Computed properties of ZnZr2Sn (I4/mmm)

ZnZr2Sn was built from MgZr2Sn (I4/mmm) by replacing Mg by Zn.

r2SCAN: meta-GGA DFT (our DFT code), gave the structure
HSE06: hybrid DFT (our DFT code), relaxed for itself

Computing times, on virtual CPUs of a shared AMD EPYC server
Method | k-points | One run
r2SCAN (our DFT code) | 12×12×12 | 63 s on 1 CPU
r2SCAN-L (VASP) | 12×12×12 | not given
r2SCAN+SOC (our DFT code) | 12×12×12 | 86 s on 2 CPUs
HSE06 (our DFT code) | 10×10×10 | 44 s on 8 CPUs
One run is the wall time to compute the 4-atom cell from scratch, at fixed geometry with those k-points, plus any analysis of its bands, orbitals and charges, which differs between methods.

The plasma energy is the unscreened one, from the bands' slopes on the Fermi surface, which was sampled on a fine grid of its own, and not on the k-mesh. It is not the plasmon's energy, which is shifted by transitions between bands. Among metals that have been measured, Drude fits to optical data mostly come within 10% of such values for simple and noble metals. They are up to about 40% lower for transition metals and their compounds, and lower still for strongly correlated ones. The mean over directions is a root mean square. The resistivity is only the part that phonons cause in a perfect, ordered crystal, by the Boltzmann equation with harmonic phonons and no thermal expansion. In tests, half of 74 compounds measured 1.1 to 2 times r2SCAN's value, or 1.2 to 2.1 times PBEsol's, in part from their defects. A quarter measured more, carbides often several times as much, and a few about a third less than was computed. The mean over directions is the inverse of the mean conductivity, and is near a polycrystal's value. HSE06 tends to make a metal's bands too wide and its moments too large, so a GGA is often nearer to measurement.

The crystal is tetragonal (I4/mmm). Its primitive cell in extended XYZ format, in Å:
4
Lattice="-2.1772 2.1772 4.2628 2.1772 -2.1772 4.2628 2.1772 2.1772 -4.2628" pbc="T T T"
Zn 0 0 0
Zr 0 2.177 2.131
Zr 2.177 0 2.131
Sn 0 0 4.263

At 0 K, r2SCAN finds no imaginary vibration in a supercell of 256 atoms.

Method | Formation energy (eV/atom) | Volume per atom (Å³) | Resistivity from phonons at 300 K (mean over directions), in μΩ cm | Drude plasma energy (mean over directions), in eV
r2SCAN | −0.436 | 20.21 | 23.7 | 4.51
HSE06 | −0.442 | 20.19 | n/a | n/a

It has no band gap in r2SCAN, and the states at the Fermi level are mainly Zr d. It has none in HSE06 either.